Relaxed structures: La6Ag2Zn

Films of La6Ag2Zn were cut with (10-10) or (11-20) faces. Each has the bulk's composition, and bare surfaces. Indices refer to the conventional cell of the ordered crystal (P-3m1). The in-plane lattice was held at the bulk's, and all atoms relaxed.

La6Ag2Zn (P-3m1), relaxed in PBEsol:
{"group": "P-3m1", "cell": {"a": 5.433, "c": 10.093}, "sites": [["Ag", "2d", "1/3", "2/3", 0.1967], ["La", "2c", 0, 0, 0.315], ["La", "2d", "1/3", "2/3", 0.5048], ["La", "2d", "1/3", "2/3", 0.8849], ["Zn", "1a", 0, 0, 0]]}

La6Ag2Zn (P-3m1), relaxed in r2SCAN+rVV10:
{"group": "P-3m1", "cell": {"a": 5.489, "c": 10.275}, "sites": [["Ag", "2d", "1/3", "2/3", 0.1985], ["La", "2c", 0, 0, 0.3137], ["La", "2d", "1/3", "2/3", 0.5038], ["La", "2d", "1/3", "2/3", 0.8886], ["Zn", "1a", 0, 0, 0]]}

The (10-10) surface of La6Ag2Zn (P-3m1), 14.1 Å film, relaxed in r2SCAN:
27
Lattice="5.5319 0 0 0 10.3632 0 0 0 25.5577" pbc="T T F"
La 0 5.284 5.946
Ag 0 2.291 6.939
La 0 9.417 6.868
La 2.766 3.327 7.921
La 2.766 7.195 7.908
Zn 2.766 0.07 8.165
La 0 5.352 9.187
La 0 1.233 9.802
Ag 0 8.401 9.943
La 2.766 5.33 11.101
Ag 2.766 2.141 11.23
La 2.766 9.235 11.249
La 0 3.34 12.666
Zn 0 0 12.779
La 0 7.023 12.891
La 2.766 1.128 14.309
Ag 2.766 8.222 14.328
La 2.766 5.034 14.457
Ag 0 1.962 15.615
La 0 9.131 15.755
La 0 5.012 16.371
Zn 2.766 10.294 17.393
La 2.766 3.168 17.65
La 2.766 7.036 17.636
Ag 0 8.072 18.619
La 0 0.946 18.689
La 0 5.079 19.612

The (10-10) surface of La6Ag2Zn (P-3m1), 14.1 Å film, relaxed in PBEsol:
27
Lattice="5.4322 0 0 0 10.0962 0 0 0 25.5577" pbc="T T F"
La 0 5.203 6.101
Ag 0 2.199 6.989
La 0 9.073 6.997
La 2.716 6.981 7.95
La 2.716 3.265 7.973
Zn 2.716 0.065 8.319
La 0 5.197 9.293
La 0 1.252 9.843
Ag 0 8.206 10.001
La 2.716 5.236 11.135
Ag 2.716 2.09 11.189
La 2.716 8.951 11.307
La 0 3.268 12.649
Zn 0 0 12.779
La 0 6.828 12.909
La 2.716 1.145 14.251
La 2.716 4.86 14.423
Ag 2.716 8.006 14.369
Ag 0 1.89 15.556
La 0 8.844 15.714
La 0 4.899 16.264
Zn 2.716 10.031 17.239
La 2.716 3.116 17.608
La 2.716 6.832 17.584
La 0 1.023 18.56
Ag 0 7.897 18.568
La 0 4.893 19.457

The (10-10) surface of La6Ag2Zn (P-3m1), 14.1 Å film, relaxed in r2SCAN+rVV10:
27
Lattice="5.4877 0 0 0 10.2776 0 0 0 25.5577" pbc="T T F"
La 0 5.246 5.969
La 0 9.333 6.889
Ag 0 2.265 6.966
La 2.744 3.305 7.947
La 2.744 7.142 7.927
Zn 2.744 0.082 8.21
La 0 5.303 9.209
La 0 1.231 9.825
Ag 0 8.333 9.956
La 2.744 5.296 11.112
Ag 2.744 2.122 11.226
La 2.744 9.149 11.266
La 0 3.315 12.663
Zn 0 0 12.779
La 0 6.963 12.895
La 2.744 1.128 14.291
Ag 2.744 8.156 14.332
La 2.744 4.981 14.445
Ag 0 1.945 15.602
La 0 9.047 15.733
La 0 4.974 16.348
Zn 2.744 10.195 17.348
La 2.744 3.135 17.63
La 2.744 6.972 17.611
Ag 0 8.013 18.592
La 0 0.945 18.669
La 0 5.032 19.589

The (11-20) surface of La6Ag2Zn (P-3m1), 10.9 Å film, relaxed in r2SCAN:
36
Lattice="10.3632 0 0 0 9.5815 0 0 0 21.1564" pbc="T T F"
La 5.09 1.633 6.114
La 5.274 7.948 6.114
La 7.233 4.649 6.374
La 3.13 4.933 6.374
La 1.055 1.657 6.681
La 9.308 7.925 6.681
Ag 8.182 1.467 6.897
Ag 2.181 8.115 6.897
Zn 0 4.791 7.094
La 5.236 3.161 9.041
Ag 2.058 3.534 9.001
Ag 8.305 6.047 9.001
La 5.127 6.42 9.041
Zn 0 0 9.079
La 3.358 0.123 9.25
La 7.005 9.458 9.25
La 9.173 3.044 9.5
La 1.19 6.537 9.5
La 1.19 1.746 11.656
La 9.173 7.835 11.656
La 7.005 4.667 11.906
La 3.358 4.914 11.906
La 5.127 1.629 12.116
Zn 0 4.791 12.077
La 5.236 7.952 12.116
Ag 8.305 1.257 12.156
Ag 2.058 8.325 12.156
Zn 0 0 14.062
Ag 2.181 3.324 14.259
Ag 8.182 6.258 14.259
La 9.308 3.134 14.476
La 1.055 6.447 14.476
La 3.13 0.142 14.782
La 7.233 9.439 14.782
La 5.274 3.157 15.043
La 5.09 6.424 15.043

The (11-20) surface of La6Ag2Zn (P-3m1), 10.9 Å film, relaxed in PBEsol:
36
Lattice="10.0962 0 0 0 9.4088 0 0 0 21.1564" pbc="T T F"
La 4.895 1.591 6.246
La 5.202 7.818 6.246
La 7.029 4.539 6.411
La 3.067 4.869 6.411
La 1.048 1.627 6.699
La 9.048 7.781 6.699
Ag 7.96 1.429 6.968
Ag 2.137 7.98 6.968
Zn 0 4.704 7.155
Ag 2.022 3.46 8.979
Ag 8.074 5.949 8.979
Zn 0 0 9.072
La 5.132 3.096 9.064
La 4.964 6.313 9.064
La 3.268 0.134 9.31
La 6.828 9.275 9.31
La 8.928 2.988 9.547
La 1.168 6.421 9.547
La 1.168 1.716 11.609
La 8.928 7.693 11.609
La 6.828 4.57 11.847
La 3.268 4.839 11.847
La 4.964 1.609 12.092
Zn 0 4.704 12.085
La 5.132 7.8 12.092
Ag 8.074 1.244 12.177
Ag 2.022 8.165 12.177
Zn 0 0 14.001
Ag 2.137 3.276 14.189
Ag 7.96 6.133 14.189
La 9.048 3.077 14.458
La 1.048 6.332 14.458
La 3.067 0.165 14.746
La 7.029 9.244 14.746
La 5.202 3.114 14.91
La 4.895 6.295 14.91

The (11-20) surface of La6Ag2Zn (P-3m1), 10.9 Å film, relaxed in r2SCAN+rVV10:
36
Lattice="10.2776 0 0 0 9.505 0 0 0 21.1564" pbc="T T F"
La 5.024 1.622 6.15
La 5.254 7.883 6.15
La 7.183 4.592 6.364
La 3.095 4.913 6.364
La 1.048 1.642 6.67
La 9.23 7.863 6.67
Ag 8.107 1.447 6.933
Ag 2.171 8.058 6.933
Zn 0 4.753 7.117
La 5.205 3.127 9.041
Ag 2.054 3.503 8.979
Ag 8.224 6.002 8.979
La 5.073 6.378 9.041
Zn 0 0 9.06
La 3.321 0.131 9.285
La 6.956 9.374 9.285
La 9.105 3.02 9.528
La 1.173 6.485 9.528
La 1.173 1.733 11.629
La 9.105 7.773 11.629
La 6.956 4.621 11.871
La 3.321 4.884 11.871
La 5.073 1.625 12.115
Zn 0 4.753 12.097
La 5.205 7.88 12.115
Ag 8.224 1.249 12.177
Ag 2.054 8.256 12.177
Zn 0 0 14.04
Ag 2.171 3.306 14.223
Ag 8.107 6.199 14.223
La 9.23 3.11 14.487
La 1.048 6.395 14.487
La 3.095 0.16 14.792
La 7.183 9.345 14.792
La 5.254 3.131 15.007
La 5.024 6.374 15.007
